Relaxed structures: SnSiGe2

In SnSiGe2, one Ge atom in 16 (site 3 of 6) was replaced by P or Sb. All runs used one cell of 32 atoms, in which the atoms and the lattice relaxed.

SnSiGe2 (Pmm2), relaxed in r2SCAN (our DFT code):
{"group": "Pmm2", "cell": {"a": 4.124, "b": 8.261, "c": 11.674}, "sites": [["Ge", "1a", 0, 0, 0.3938], ["Ge", "1a", 0, 0, 0.8579], ["Ge", "1b", 0, 0.5, 0.3793], ["Ge", "1b", 0, 0.5, 0.8697], ["Ge", "2h", 0.5, 0.2381, 0.6358], ["Ge", "2h", 0.5, 0.2634, 0.113], ["Si", "1c", 0.5, 0, 0.512], ["Si", "1d", 0.5, 0.5, 0.9898], ["Si", "2g", 0, 0.2482, 0.7498], ["Sn", "1c", 0.5, 0, 0.9903], ["Sn", "1d", 0.5, 0.5, 0.5104], ["Sn", "2g", 0, 0.2489, 0.2498]]}

SnSiGe2 (Pmm2), relaxed in PBEsol (our DFT code):
{"group": "Pmm2", "cell": {"a": 4.118, "b": 8.251, "c": 11.645}, "sites": [["Ge", "1c", 0.5, 0, 0.3944], ["Ge", "1c", 0.5, 0, 0.8572], ["Ge", "1d", 0.5, 0.5, 0.3791], ["Ge", "1d", 0.5, 0.5, 0.8696], ["Ge", "2g", 0, 0.2379, 0.6362], ["Ge", "2g", 0, 0.2635, 0.1128], ["Si", "1a", 0, 0, 0.5122], ["Si", "1b", 0, 0.5, 0.9893], ["Si", "2h", 0.5, 0.2488, 0.7498], ["Sn", "1a", 0, 0, 0.9901], ["Sn", "1b", 0, 0.5, 0.5108], ["Sn", "2h", 0.5, 0.2482, 0.2499]]}

SnSiGe2 (Pmm2), relaxed in GAM (VASP):
{"group": "Pmm2", "cell": {"a": 4.208, "b": 8.439, "c": 11.95}, "sites": [["Ge", "1c", 0.5, 0, 0.3963], ["Ge", "1c", 0.5, 0, 0.856], ["Ge", "1d", 0.5, 0.5, 0.3797], ["Ge", "1d", 0.5, 0.5, 0.8692], ["Ge", "2g", 0, 0.2374, 0.6368], ["Ge", "2g", 0, 0.2646, 0.1114], ["Si", "1a", 0, 0, 0.5143], ["Si", "1b", 0, 0.5, 0.9889], ["Si", "2h", 0.5, 0.2475, 0.7498], ["Sn", "1a", 0, 0, 0.9887], ["Sn", "1b", 0, 0.5, 0.5112], ["Sn", "2h", 0.5, 0.2495, 0.2498]]}

SnSiGe2 (Pmm2), relaxed in r2SCAN+SOC (our DFT code):
{"group": "Pmm2", "cell": {"a": 4.123, "b": 8.261, "c": 11.677}, "sites": [["Ge", "1a", 0, 0, 0.3938], ["Ge", "1a", 0, 0, 0.8579], ["Ge", "1b", 0, 0.5, 0.3793], ["Ge", "1b", 0, 0.5, 0.8696], ["Ge", "2h", 0.5, 0.2379, 0.6358], ["Ge", "2h", 0.5, 0.2635, 0.113], ["Si", "1c", 0.5, 0, 0.5119], ["Si", "1d", 0.5, 0.5, 0.9897], ["Si", "2g", 0, 0.2481, 0.7498], ["Sn", "1c", 0.5, 0, 0.9905], ["Sn", "1d", 0.5, 0.5, 0.5106], ["Sn", "2g", 0, 0.2488, 0.2499]]}

SnSiGe2 (Pmm2), relaxed in HSE06 (our DFT code):
{"group": "Pmm2", "cell": {"a": 4.12, "b": 8.256, "c": 11.701}, "sites": [["Ge", "1a", 0, 0, 0.3932], ["Ge", "1a", 0, 0, 0.8584], ["Ge", "1b", 0, 0.5, 0.3794], ["Ge", "1b", 0, 0.5, 0.8697], ["Ge", "2h", 0.5, 0.2385, 0.6356], ["Ge", "2h", 0.5, 0.2631, 0.1133], ["Si", "1c", 0.5, 0, 0.5118], ["Si", "1d", 0.5, 0.5, 0.9899], ["Si", "2g", 0, 0.2482, 0.7498], ["Sn", "1c", 0.5, 0, 0.9905], ["Sn", "1d", 0.5, 0.5, 0.5102], ["Sn", "2g", 0, 0.2491, 0.2498]]}

SnSiGe2 (Pmm2), relaxed in LDA (CP2K):
{"group": "Pmm2", "cell": {"a": 4.065, "b": 8.14, "c": 11.478}, "sites": [["Ge", "1c", 0.5, 0, 0.3926], ["Ge", "1c", 0.5, 0, 0.8588], ["Ge", "1d", 0.5, 0.5, 0.3791], ["Ge", "1d", 0.5, 0.5, 0.8699], ["Ge", "2g", 0, 0.2387, 0.6353], ["Ge", "2g", 0, 0.2625, 0.1138], ["Si", "1a", 0, 0, 0.5111], ["Si", "1b", 0, 0.5, 0.9901], ["Si", "2h", 0.5, 0.2485, 0.7498], ["Sn", "1a", 0, 0, 0.9907], ["Sn", "1b", 0, 0.5, 0.5099], ["Sn", "2h", 0.5, 0.2492, 0.2499]]}

P substituting for Ge (site 3 of 6) in SnSiGe2 (Pmm2), 1 in 16, relaxed in r2SCAN (our DFT code):
32
Lattice="8.3079 0 0 0 -8.2373 0 -4.154 0 -11.6053" pbc="T T T"
Si 0.027 -4.119 -11.49
Si 4.127 -4.119 -11.49
Sn 0.006 0 -11.475
Sn 4.148 0 -11.475
Ge -2.077 -4.119 -10.117
Ge 2.077 -4.119 -10.063
Ge -2.077 0 -9.957
Ge 2.077 0 -9.945
Si -2.077 -6.192 -8.703
Si 2.077 -6.212 -8.666
Si -2.077 -2.045 -8.703
Si 2.077 -2.026 -8.666
Ge -0.018 -6.293 -7.373
Ge 4.172 -6.293 -7.373
Ge -0.018 -1.944 -7.373
Ge 4.172 -1.944 -7.373
Sn 0.019 -4.119 -5.94
Sn 4.135 -4.119 -5.94
Si -0.025 0 -5.895
Si 4.179 0 -5.895
Ge 2.077 0 -4.581
P 6.231 0 -4.618
Ge 6.231 -4.119 -4.461
Ge 2.077 -4.119 -4.403
Sn 2.077 -6.196 -2.901
Sn 6.231 -6.188 -2.917
Sn 2.077 -2.042 -2.901
Sn 6.231 -2.05 -2.917
Ge 0.003 -6.081 -1.322
Ge 4.151 -6.081 -1.322
Ge 0.003 -2.156 -1.322
Ge 4.151 -2.156 -1.322

P substituting for Ge (site 3 of 6) in SnSiGe2 (Pmm2), 1 in 16, relaxed in PBEsol (our DFT code):
32
Lattice="8.2954 0 0 0 -8.2317 0 -4.1477 0 -11.565" pbc="T T T"
Si 0.032 -4.116 -11.444
Si 4.116 -4.116 -11.444
Sn 0.006 0 -11.434
Sn 4.142 0 -11.434
Ge -2.074 -4.116 -10.087
Ge 2.074 -4.116 -10.017
Ge -2.074 0 -9.917
Ge 2.074 0 -9.904
Si -2.074 -6.181 -8.677
Si -2.074 -2.05 -8.677
Si 2.074 -6.207 -8.632
Si 2.074 -2.025 -8.632
Ge -0.021 -6.291 -7.351
Ge 4.168 -6.291 -7.351
Ge -0.021 -1.941 -7.351
Ge 4.168 -1.941 -7.351
Sn 0.022 -4.116 -5.925
Sn 4.126 -4.116 -5.925
Si -0.034 0 -5.875
Si 4.181 0 -5.875
Ge 2.074 0 -4.572
P 6.222 0 -4.602
Ge 6.222 -4.116 -4.45
Ge 2.074 -4.116 -4.384
Sn 2.074 -6.196 -2.888
Sn 6.222 -6.187 -2.91
Sn 2.074 -2.036 -2.888
Sn 6.222 -2.044 -2.91
Ge 0.001 -6.075 -1.315
Ge 4.147 -6.075 -1.315
Ge 0.001 -2.157 -1.315
Ge 4.147 -2.157 -1.315

P substituting for Ge (site 3 of 6) in SnSiGe2 (Pmm2), 1 in 16, relaxed in GAM (VASP):
32
Lattice="8.4469 0 0 0 -8.4161 0 -4.2234 0 -11.8983" pbc="T T T"
Si 0.03 -4.208 -11.777
Si 4.193 -4.208 -11.777
Sn 0.007 0 -11.75
Sn 4.216 0 -11.75
Ge -2.112 -4.208 -10.373
Ge 2.112 -4.208 -10.312
Ge -2.112 0 -10.188
Ge 2.112 0 -10.172
Si 2.112 -6.355 -8.883
Si -2.112 -6.329 -8.929
Si -2.112 -2.087 -8.929
Si 2.112 -2.061 -8.883
Ge -0.024 -6.437 -7.563
Ge 4.248 -6.437 -7.563
Ge -0.024 -1.979 -7.563
Ge 4.248 -1.979 -7.563
Sn 0.019 -4.208 -6.098
Sn 4.204 -4.208 -6.098
Si -0.072 0 -6.055
Si 4.295 0 -6.055
P 6.335 0 -4.774
Ge 2.112 0 -4.717
Ge 6.335 -4.208 -4.579
Ge 2.112 -4.208 -4.514
Sn 2.112 -6.327 -2.972
Sn 6.335 -6.333 -3.007
Sn 2.112 -2.089 -2.972
Sn 6.335 -2.083 -3.007
Ge 0.002 -6.203 -1.337
Ge 4.222 -6.203 -1.337
Ge 0.002 -2.213 -1.337
Ge 4.222 -2.213 -1.337

P substituting for Ge (site 3 of 6) in SnSiGe2 (Pmm2), 1 in 16, relaxed in r2SCAN+SOC (our DFT code):
32
Lattice="8.3072 0 0 0 -8.2371 0 -4.1536 0 -11.6032" pbc="T T T"
Si 0.028 -4.119 -11.488
Si 4.126 -4.119 -11.488
Sn 0.005 0 -11.474
Sn 4.148 0 -11.474
Ge -2.077 -4.119 -10.115
Ge 2.077 -4.119 -10.06
Ge -2.077 0 -9.955
Ge 2.077 0 -9.943
Si -2.077 -6.192 -8.701
Si 2.077 -6.211 -8.665
Si -2.077 -2.045 -8.701
Si 2.077 -2.026 -8.665
Ge -0.018 -6.293 -7.372
Ge 4.171 -6.293 -7.372
Ge -0.018 -1.944 -7.372
Ge 4.171 -1.944 -7.372
Sn 0.019 -4.119 -5.939
Sn 4.135 -4.119 -5.939
Si -0.025 0 -5.894
Si 4.178 0 -5.894
Ge 2.077 0 -4.58
P 6.23 0 -4.617
Ge 6.23 -4.119 -4.46
Ge 2.077 -4.119 -4.403
Sn 2.077 -6.195 -2.9
Sn 6.23 -6.187 -2.916
Sn 2.077 -2.042 -2.9
Sn 6.23 -2.05 -2.916
Ge 0.003 -6.08 -1.322
Ge 4.151 -6.08 -1.322
Ge 0.003 -2.157 -1.322
Ge 4.151 -2.157 -1.322

P substituting for Ge (site 3 of 6) in SnSiGe2 (Pmm2), 1 in 16, relaxed in HSE06 (our DFT code):
32
Lattice="8.2746 0 0 0 -8.2455 0 -4.1373 0 -11.6585" pbc="T T T"
Si 0.024 -4.123 -11.542
Si 4.113 -4.123 -11.542
Sn 0.007 0 -11.539
Sn 4.131 0 -11.539
Ge -2.069 -4.123 -10.155
Ge 2.069 -4.123 -10.108
Ge -2.069 0 -10.011
Ge 2.069 0 -9.995
Si -2.069 -6.2 -8.746
Si 2.069 -6.219 -8.711
Si -2.069 -2.046 -8.746
Si 2.069 -2.027 -8.711
Ge -0.017 -6.299 -7.402
Ge 4.154 -6.299 -7.402
Ge -0.017 -1.947 -7.402
Ge 4.154 -1.947 -7.402
Sn 0.018 -4.123 -5.969
Sn 4.12 -4.123 -5.969
Si -0.025 0 -5.924
Si 4.163 0 -5.924
Ge 2.069 0 -4.585
P 6.206 0 -4.621
Ge 6.206 -4.123 -4.477
Ge 2.069 -4.123 -4.423
Sn 2.069 -6.197 -2.914
Sn 6.206 -6.191 -2.932
Sn 6.206 -2.054 -2.932
Sn 2.069 -2.048 -2.914
Ge 0.002 -6.084 -1.328
Ge 4.136 -6.084 -1.328
Ge 0.002 -2.162 -1.328
Ge 4.136 -2.162 -1.328

P substituting for Ge (site 3 of 6) in SnSiGe2 (Pmm2), 1 in 16, relaxed in LDA (CP2K):
32
Lattice="8.1914 0 0 0 -8.1168 0 -4.0957 0 -11.3965" pbc="T T T"
Si 0.03 -4.058 -11.286
Si 4.066 -4.058 -11.286
Sn 0.005 0 -11.273
Sn 4.091 0 -11.273
Ge -2.048 -4.058 -9.94
Ge 2.048 -4.058 -9.881
Ge -2.048 0 -9.789
Ge 2.048 0 -9.778
Si -2.048 -6.097 -8.547
Si 2.048 -6.119 -8.509
Si -2.048 -2.02 -8.547
Si 2.048 -1.998 -8.509
Ge -0.018 -6.194 -7.236
Ge 4.114 -6.194 -7.236
Ge -0.018 -1.922 -7.236
Ge 4.114 -1.922 -7.236
Sn 0.018 -4.058 -5.827
Sn 4.077 -4.058 -5.827
Si -0.02 0 -5.782
Si 4.116 0 -5.782
Ge 2.048 0 -4.485
P 6.144 0 -4.521
Ge 6.144 -4.058 -4.381
Ge 2.048 -4.058 -4.322
Sn 6.144 -6.092 -2.862
Sn 6.144 -2.025 -2.862
Sn 2.048 -6.102 -2.848
Sn 2.048 -2.015 -2.848
Ge 0.003 -5.999 -1.306
Ge 4.093 -5.999 -1.306
Ge 0.003 -2.118 -1.306
Ge 4.093 -2.118 -1.306

Sb substituting for Ge (site 3 of 6) in SnSiGe2 (Pmm2), 1 in 16, relaxed in r2SCAN (our DFT code):
32
Lattice="8.3457 0 0 0 -8.3038 0 -4.1729 0 -11.7199" pbc="T T T"
Si -0.02 -4.152 -11.566
Si 4.193 -4.152 -11.566
Sn -0.001 0 -11.583
Sn 4.173 0 -11.583
Ge -2.086 -4.152 -10.162
Ge 2.086 -4.152 -10.218
Ge 2.086 0 -10.05
Ge -2.086 0 -10.044
Si -2.086 -6.248 -8.782
Si 2.086 -6.227 -8.817
Si -2.086 -2.056 -8.782
Si 2.086 -2.076 -8.817
Ge 0.014 -6.307 -7.496
Ge 4.159 -6.307 -7.496
Ge 0.014 -1.997 -7.496
Ge 4.159 -1.997 -7.496
Si 0.129 0 -6.106
Si 4.044 0 -6.106
Sn 0.017 -4.152 -5.991
Sn 4.156 -4.152 -5.991
Ge 2.086 0 -4.625
Sb 6.259 0 -4.624
Ge 6.259 -4.152 -4.485
Ge 2.086 -4.152 -4.45
Sn 2.086 -6.236 -2.935
Sn 2.086 -2.067 -2.935
Sn 6.259 -6.108 -2.801
Sn 6.259 -2.196 -2.801
Ge 0.045 -6.108 -1.288
Ge 4.128 -6.108 -1.288
Ge 0.045 -2.196 -1.288
Ge 4.128 -2.196 -1.288

Sb substituting for Ge (site 3 of 6) in SnSiGe2 (Pmm2), 1 in 16, relaxed in PBEsol (our DFT code):
32
Lattice="8.3345 0 0 0 -8.2949 0 -4.1672 0 -11.6755" pbc="T T T"
Si -0.02 -4.147 -11.516
Si 4.187 -4.147 -11.516
Sn 0.001 0 -11.537
Sn 4.166 0 -11.537
Ge 2.084 -4.147 -10.178
Ge -2.084 -4.147 -10.122
Ge -2.084 0 -10.003
Ge 2.084 0 -10.005
Si -2.084 -6.237 -8.751
Si 2.084 -6.217 -8.783
Si -2.084 -2.058 -8.751
Si 2.084 -2.078 -8.783
Ge 0.012 -6.3 -7.472
Ge 4.155 -6.3 -7.472
Ge 0.012 -1.995 -7.472
Ge 4.155 -1.995 -7.472
Si 0.126 0 -6.085
Si 4.041 0 -6.085
Sn 0.019 -4.147 -5.974
Sn 4.148 -4.147 -5.974
Ge 2.084 0 -4.607
Sb 6.251 0 -4.607
Ge 6.251 -4.147 -4.475
Ge 2.084 -4.147 -4.431
Sn 2.084 -6.233 -2.924
Sn 2.084 -2.062 -2.924
Sn 6.251 -6.099 -2.791
Sn 6.251 -2.196 -2.791
Ge 0.046 -6.1 -1.28
Ge 4.122 -6.1 -1.28
Ge 0.046 -2.195 -1.28
Ge 4.122 -2.195 -1.28

Sb substituting for Ge (site 3 of 6) in SnSiGe2 (Pmm2), 1 in 16, relaxed in GAM (VASP):
32
Lattice="8.4966 0 0 0 -8.4904 0 -4.2483 0 -12.0284" pbc="T T T"
Si -0.016 -4.245 -11.866
Si 4.264 -4.245 -11.866
Sn 0 0 -11.875
Sn 4.248 0 -11.875
Ge 2.124 -4.245 -10.469
Ge -2.124 -4.245 -10.436
Ge -2.124 0 -10.293
Ge 2.124 0 -10.297
Si -2.124 -6.392 -9.021
Si 2.124 -6.38 -9.045
Si -2.124 -2.098 -9.021
Si 2.124 -2.11 -9.045
Ge 0.011 -6.46 -7.696
Ge 4.237 -6.46 -7.696
Ge 0.011 -2.03 -7.696
Ge 4.237 -2.03 -7.696
Si 0.108 0 -6.277
Si 4.14 0 -6.277
Sn 0.019 -4.245 -6.158
Sn 4.23 -4.245 -6.158
Ge 2.124 0 -4.774
Sb 6.372 0 -4.772
Ge 2.124 -4.245 -4.57
Ge 6.372 -4.245 -4.607
Sn 2.124 -6.369 -3.011
Sn 2.124 -2.121 -3.011
Sn 6.372 -6.249 -2.89
Sn 6.372 -2.242 -2.89
Ge 0.041 -6.233 -1.305
Ge 4.207 -6.233 -1.305
Ge 0.041 -2.257 -1.305
Ge 4.207 -2.257 -1.305

Sb substituting for Ge (site 3 of 6) in SnSiGe2 (Pmm2), 1 in 16, relaxed in r2SCAN+SOC (our DFT code):
32
Lattice="8.3439 0 0 0 -8.3018 0 -4.1719 0 -11.7186" pbc="T T T"
Si -0.02 -4.151 -11.565
Si 4.192 -4.151 -11.565
Sn -0.001 0 -11.582
Sn 4.173 0 -11.582
Ge -2.086 -4.151 -10.161
Ge 2.086 -4.151 -10.217
Ge -2.086 0 -10.043
Ge 2.086 0 -10.05
Si -2.086 -6.246 -8.781
Si 2.086 -6.226 -8.816
Si -2.086 -2.056 -8.781
Si 2.086 -2.076 -8.816
Ge 0.014 -6.305 -7.495
Ge 4.158 -6.305 -7.495
Ge 0.014 -1.996 -7.495
Ge 4.158 -1.996 -7.495
Si 0.129 0 -6.105
Si 4.043 0 -6.105
Sn 0.017 -4.151 -5.99
Sn 4.155 -4.151 -5.99
Ge 2.086 0 -4.623
Sb 6.258 0 -4.623
Ge 6.258 -4.151 -4.484
Ge 2.086 -4.151 -4.449
Sn 2.086 -6.235 -2.935
Sn 2.086 -2.067 -2.935
Sn 6.258 -6.106 -2.801
Sn 6.258 -2.196 -2.801
Ge 0.045 -6.106 -1.288
Ge 4.127 -6.106 -1.288
Ge 0.045 -2.196 -1.288
Ge 4.127 -2.196 -1.288

Sb substituting for Ge (site 3 of 6) in SnSiGe2 (Pmm2), 1 in 16, relaxed in HSE06 (our DFT code):
32
Lattice="8.3259 0 0 0 -8.3004 0 -4.1629 0 -11.7436" pbc="T T T"
Si -0.023 -4.15 -11.592
Si 4.186 -4.15 -11.592
Sn -0.001 0 -11.612
Sn 4.164 0 -11.612
Ge -2.081 -4.15 -10.182
Ge 2.081 -4.15 -10.241
Ge -2.081 0 -10.069
Ge 2.081 0 -10.076
Si -2.081 -6.244 -8.8
Si 2.081 -6.226 -8.836
Si -2.081 -2.056 -8.8
Si 2.081 -2.074 -8.836
Ge 0.015 -6.306 -7.504
Ge 4.147 -6.306 -7.504
Ge 0.015 -1.995 -7.504
Ge 4.147 -1.995 -7.504
Si 0.129 0 -6.11
Si 4.034 0 -6.11
Sn 0.016 -4.15 -6.005
Sn 4.147 -4.15 -6.005
Ge 2.081 0 -4.622
Sb 6.244 0 -4.626
Ge 2.081 -4.15 -4.461
Ge 6.244 -4.15 -4.494
Sn 2.081 -6.231 -2.943
Sn 2.081 -2.07 -2.943
Sn 6.244 -6.104 -2.811
Sn 6.244 -2.196 -2.811
Ge 0.045 -6.106 -1.295
Ge 4.117 -6.106 -1.295
Ge 0.045 -2.195 -1.295
Ge 4.117 -2.195 -1.295

Sb substituting for Ge (site 3 of 6) in SnSiGe2 (Pmm2), 1 in 16, relaxed in LDA (CP2K):
32
Lattice="8.2405 0 0 0 -8.1784 0 -4.1202 0 -11.4879" pbc="T T T"
Sn -0.002 0 -11.355
Sn 4.122 0 -11.355
Si -0.022 -4.089 -11.338
Si 4.142 -4.089 -11.338
Ge -2.06 -4.089 -9.965
Ge 2.06 -4.089 -10.026
Ge -2.06 0 -9.855
Ge 2.06 0 -9.862
Si -2.06 -6.149 -8.607
Si 2.06 -6.128 -8.642
Si 2.06 -2.05 -8.642
Si -2.06 -2.029 -8.607
Ge 0.015 -6.204 -7.344
Ge 4.106 -6.204 -7.344
Ge 0.015 -1.974 -7.344
Ge 4.106 -1.974 -7.344
Si 0.133 0 -5.979
Si 3.987 0 -5.979
Sn 0.016 -4.089 -5.867
Sn 4.104 -4.089 -5.867
Ge 2.06 0 -4.514
Sb 6.18 0 -4.523
Ge 2.06 -4.089 -4.363
Ge 6.18 -4.089 -4.397
Sn 2.06 -6.137 -2.876
Sn 2.06 -2.041 -2.876
Sn 6.18 -6.012 -2.744
Sn 6.18 -2.166 -2.744
Ge 0.045 -6.023 -1.271
Ge 4.076 -6.023 -1.271
Ge 0.045 -2.155 -1.271
Ge 4.076 -2.155 -1.271
